Relaxed structures: NiSn2

Films of NiSn2 were cut with (010) or (100) faces. Each has the bulk's composition, and bare surfaces. The in-plane lattice was held at the bulk's, and all atoms relaxed.

NiSn2 (Pnma), relaxed in LDA (CP2K):
{"group": "Pnma", "cell": {"a": 5.003, "b": 3.964, "c": 11.528}, "sites": [["Ni", "4c", 0.1343, 0.25, 0.9707], ["Sn", "4c", 0.1154, 0.75, 0.8237], ["Sn", "4c", 0.1295, 0.25, 0.5908]]}

The (010) surface of NiSn2 (Pnma), 8.0 Å film, relaxed in LDA (CP2K):
24
Lattice="11.5285 0 0 0 5.0039 0 0 0 19.0134" pbc="T T F"
Sn 6.436 0.648 6.336
Sn 10.856 3.15 6.336
Sn 3.676 2.131 6.529
Sn 2.088 4.633 6.529
Ni 11.28 0.666 6.676
Ni 6.013 3.168 6.676
Sn 9.5 0.487 8.388
Sn 7.793 2.989 8.388
Sn 1.103 1.895 8.544
Sn 4.661 4.397 8.544
Ni 5.346 1.837 8.589
Ni 0.419 4.339 8.589
Ni 11.11 0.665 10.424
Ni 6.183 3.167 10.424
Sn 6.868 0.607 10.469
Sn 10.425 3.109 10.469
Sn 3.735 2.015 10.625
Sn 2.029 4.517 10.625
Ni 5.515 1.836 12.337
Ni 0.249 4.338 12.337
Sn 9.44 0.371 12.484
Sn 7.852 2.873 12.484
Sn 0.672 1.854 12.678
Sn 5.092 4.356 12.678

The (100) surface of NiSn2 (Pnma), 10.1 Å film, relaxed in r2SCAN (our DFT code):
24
Lattice="4.0696 0 0 0 11.6958 0 0 0 21.9017" pbc="T T F"
Sn 3.052 7.826 6.506
Sn 1.017 10.852 6.542
Ni 1.017 6.296 6.796
Sn 3.052 4.784 7.644
Ni 3.052 0.304 7.797
Sn 1.017 1.938 7.826
Sn 3.052 9.608 8.894
Sn 1.017 6.791 9.176
Ni 1.017 11.214 9.172
Sn 3.052 0.949 10.234
Ni 3.052 5.391 10.239
Sn 1.017 3.776 10.356
Sn 3.052 7.92 11.545
Ni 1.017 6.305 11.663
Sn 1.017 10.746 11.667
Ni 3.052 0.482 12.73
Sn 3.052 4.905 12.726
Sn 1.017 2.088 13.008
Sn 3.052 9.758 14.076
Ni 1.017 11.391 14.105
Sn 1.017 6.912 14.258
Ni 3.052 5.4 15.106
Sn 3.052 0.844 15.359
Sn 1.017 3.87 15.396

The (100) surface of NiSn2 (Pnma), 10.1 Å film, relaxed in PBEsol (our DFT code):
24
Lattice="4.0093 0 0 0 11.6126 0 0 0 21.9017" pbc="T T F"
Sn 3.007 7.811 6.515
Sn 1.002 10.625 6.588
Ni 1.002 6.236 6.816
Sn 1.002 1.906 7.742
Sn 3.007 4.743 7.665
Ni 3.007 0.253 7.793
Sn 3.007 9.515 9.001
Sn 1.002 6.858 9.189
Ni 1.002 11.165 9.19
Sn 3.007 1.009 10.232
Ni 3.007 5.412 10.233
Sn 1.002 3.766 10.264
Sn 3.007 7.847 11.638
Ni 1.002 6.201 11.668
Sn 1.002 10.603 11.67
Ni 3.007 0.448 12.711
Sn 3.007 4.755 12.712
Sn 1.002 2.098 12.901
Ni 1.002 11.36 14.109
Sn 1.002 6.87 14.236
Sn 3.007 9.707 14.16
Ni 3.007 5.376 15.086
Sn 3.007 0.988 15.314
Sn 1.002 3.801 15.387

The (100) surface of NiSn2 (Pnma), 10.1 Å film, relaxed in r2SCAN+rVV10 (our DFT code):
24
Lattice="4.0369 0 0 0 11.606 0 0 0 21.9017" pbc="T T F"
Sn 3.028 7.786 6.493
Sn 1.009 10.747 6.553
Ni 1.009 6.239 6.801
Sn 3.028 4.737 7.662
Ni 3.028 0.312 7.801
Sn 1.009 1.944 7.817
Sn 3.028 9.532 8.909
Sn 1.009 6.772 9.176
Ni 1.009 11.147 9.175
Sn 3.028 0.967 10.243
Ni 3.028 5.365 10.24
Sn 1.009 3.743 10.357
Sn 3.028 7.863 11.544
Ni 1.009 6.241 11.662
Sn 1.009 10.639 11.658
Ni 3.028 0.459 12.727
Sn 3.028 4.834 12.725
Sn 1.009 2.074 12.993
Sn 3.028 9.662 14.084
Ni 1.009 11.294 14.101
Sn 1.009 6.869 14.24
Ni 3.028 5.367 15.1
Sn 3.028 0.859 15.349
Sn 1.009 3.82 15.409

The (100) surface of NiSn2 (Pnma), 10.1 Å film, relaxed in LDA (CP2K):
24
Lattice="3.963 0 0 0 11.5285 0 0 0 21.9017" pbc="T T F"
Sn 2.972 7.765 6.53
Sn 0.991 10.609 6.596
Ni 0.991 6.211 6.857
Sn 2.972 4.718 7.691
Sn 0.991 1.925 7.784
Ni 2.972 0.272 7.862
Sn 2.972 9.441 8.98
Sn 0.991 6.795 9.198
Ni 0.991 11.094 9.178
Sn 2.972 1.004 10.27
Sn 0.991 3.726 10.295
Ni 2.972 5.374 10.258
Ni 0.991 6.155 11.644
Sn 2.972 7.803 11.607
Sn 0.991 10.525 11.632
Ni 2.972 0.434 12.724
Sn 2.972 4.734 12.703
Sn 0.991 2.088 12.922
Ni 0.991 11.256 14.04
Sn 2.972 9.603 14.117
Sn 0.991 6.81 14.21
Ni 2.972 5.318 15.044
Sn 2.972 0.919 15.305
Sn 0.991 3.764 15.372
